Relaxed structures: Mg4IrPdGe2

One point defect at a time was put into Mg4IrPdGe2: Mg vacancy (next to 3 Ge, 1 Ir, 4 Mg and 3 Pd); Ge vacancy (next to 3 Ir); Pd vacancy. The perfect cell has 32 atoms. Its lattice was held, and the atoms relaxed.

Mg4IrPdGe2 (P-6m2), relaxed in r2SCAN:
{"group": "P-6m2", "cell": {"a": 4.325, "c": 8.641}, "sites": [["Ge", "1c", "1/3", "2/3", 0], ["Ge", "1d", "1/3", "2/3", 0.5], ["Ir", "1a", 0, 0, 0], ["Mg", "2g", 0, 0, 0.3322], ["Mg", "2i", "2/3", "1/3", 0.1639], ["Pd", "1f", "2/3", "1/3", 0.5]]}

Mg4IrPdGe2 (P-6m2), relaxed in PBEsol:
{"group": "P-6m2", "cell": {"a": 4.32, "c": 8.588}, "sites": [["Ge", "1e", "2/3", "1/3", 0], ["Ge", "1f", "2/3", "1/3", 0.5], ["Ir", "1a", 0, 0, 0], ["Mg", "2g", 0, 0, 0.3312], ["Mg", "2h", "1/3", "2/3", 0.1652], ["Pd", "1d", "1/3", "2/3", 0.5]]}

A neutral Mg vacancy (next to 3 Ge, 1 Ir, 4 Mg and 3 Pd) in Mg4IrPdGe2 (P-6m2), 32-atom cell, relaxed in r2SCAN:
{"group": "P3m1", "cell": {"a": 8.651, "c": 8.641}, "sites": [["Ge", "1a", 0, 0, 0.4776], ["Ge", "1a", 0, 0, 0.9779], ["Ge", "3d", 0.003, 0.5015, 0.5223], ["Ge", "3d", 0.5006, 0.0011, 0.0067], ["Ir", "1b", "1/3", "2/3", 0.0242], ["Ir", "3d", 0.3346, 0.1673, 0.9999], ["Mg", "1b", "1/3", "2/3", 0.348], ["Mg", "1c", "2/3", "1/3", 0.1556], ["Mg", "1c", "2/3", "1/3", 0.828], ["Mg", "3d", 0.1625, 0.325, 0.1547], ["Mg", "3d", 0.2012, 0.4023, 0.8113], ["Mg", "3d", 0.3085, 0.1542, 0.6816], ["Mg", "3d", 0.3426, 0.1713, 0.3322], ["Pd", "1c", "2/3", "1/3", 0.501], ["Pd", "3d", 0.1643, 0.3286, 0.4968]]}

A neutral Mg vacancy (next to 3 Ge, 1 Ir, 4 Mg and 3 Pd) in Mg4IrPdGe2 (P-6m2), 32-atom cell, relaxed in PBEsol:
{"group": "P3m1", "cell": {"a": 8.64, "c": 8.588}, "sites": [["Ge", "1b", "1/3", "2/3", 0.4735], ["Ge", "1b", "1/3", "2/3", 0.9758], ["Ge", "3d", 0.3298, 0.1649, 0.5236], ["Ge", "3d", 0.3345, 0.1673, 0.0076], ["Ir", "1a", 0, 0, 0.0246], ["Ir", "3d", 0.5007, 0.0013, 0.0001], ["Mg", "1a", 0, 0, 0.3478], ["Mg", "1c", "2/3", "1/3", 0.1568], ["Mg", "1c", "2/3", "1/3", 0.826], ["Mg", "3d", 0.0272, 0.5136, 0.6822], ["Mg", "3d", 0.1314, 0.2628, 0.8098], ["Mg", "3d", 0.1713, 0.3427, 0.1564], ["Mg", "3d", 0.5054, 0.0108, 0.3317], ["Pd", "1c", "2/3", "1/3", 0.5012], ["Pd", "3d", 0.1691, 0.3382, 0.4963]]}

A neutral Ge vacancy (next to 3 Ir) in Mg4IrPdGe2 (P-6m2), 32-atom cell, relaxed in r2SCAN:
{"group": "P-6m2", "cell": {"a": 8.651, "c": 8.641}, "sites": [["Ge", "1b", 0, 0, 0.5], ["Ge", "3j", 0.0112, 0.5056, 0], ["Ge", "3k", 0.0037, 0.5018, 0.5], ["Ir", "1c", "1/3", "2/3", 0], ["Ir", "3j", 0.3553, 0.1776, 0], ["Mg", "2h", "1/3", "2/3", 0.3186], ["Mg", "2i", "2/3", "1/3", 0.1627], ["Mg", "6n", 0.148, 0.296, 0.1584], ["Mg", "6n", 0.3424, 0.1712, 0.3326], ["Pd", "1f", "2/3", "1/3", 0.5], ["Pd", "3k", 0.1664, 0.3329, 0.5]]}

A neutral Ge vacancy (next to 3 Ir) in Mg4IrPdGe2 (P-6m2), 32-atom cell, relaxed in PBEsol:
{"group": "P-6m2", "cell": {"a": 8.64, "c": 8.588}, "sites": [["Ge", "1b", 0, 0, 0.5], ["Ge", "3j", 0.5052, 0.0104, 0], ["Ge", "3k", 0.5018, 0.0036, 0.5], ["Ir", "1e", "2/3", "1/3", 0], ["Ir", "3j", 0.1771, 0.3542, 0], ["Mg", "2h", "1/3", "2/3", 0.1636], ["Mg", "2i", "2/3", "1/3", 0.3183], ["Mg", "6n", 0.1713, 0.3427, 0.3318], ["Mg", "6n", 0.2965, 0.1483, 0.1598], ["Pd", "1d", "1/3", "2/3", 0.5], ["Pd", "3k", 0.3328, 0.1664, 0.5]]}

A neutral Pd vacancy in Mg4IrPdGe2 (P-6m2), 32-atom cell, relaxed in r2SCAN:
{"group": "P-6m2", "cell": {"a": 8.651, "c": 8.641}, "sites": [["Ge", "1a", 0, 0, 0], ["Ge", "1b", 0, 0, 0.5], ["Ge", "3j", 0.5001, 0.0001, 0], ["Ge", "3k", 0.5073, 0.0146, 0.5], ["Ir", "1c", "1/3", "2/3", 0], ["Ir", "3j", 0.334, 0.167, 0], ["Mg", "2h", "1/3", "2/3", 0.3376], ["Mg", "2i", "2/3", "1/3", 0.1642], ["Mg", "6n", 0.1676, 0.3352, 0.164], ["Mg", "6n", 0.3306, 0.1653, 0.3323], ["Pd", "3k", 0.1676, 0.3351, 0.5]]}

A neutral Pd vacancy in Mg4IrPdGe2 (P-6m2), 32-atom cell, relaxed in PBEsol:
{"group": "P-6m2", "cell": {"a": 8.64, "c": 8.588}, "sites": [["Ge", "1e", "2/3", "1/3", 0], ["Ge", "1f", "2/3", "1/3", 0.5], ["Ge", "3j", 0.1666, 0.3332, 0], ["Ge", "3k", 0.1595, 0.319, 0.5], ["Ir", "1c", "1/3", "2/3", 0], ["Ir", "3j", 0.3326, 0.1663, 0], ["Mg", "2g", 0, 0, 0.1661], ["Mg", "2h", "1/3", "2/3", 0.3363], ["Mg", "6n", 0.0022, 0.5011, 0.1653], ["Mg", "6n", 0.337, 0.1685, 0.331], ["Pd", "3k", 0.0019, 0.5009, 0.5]]}
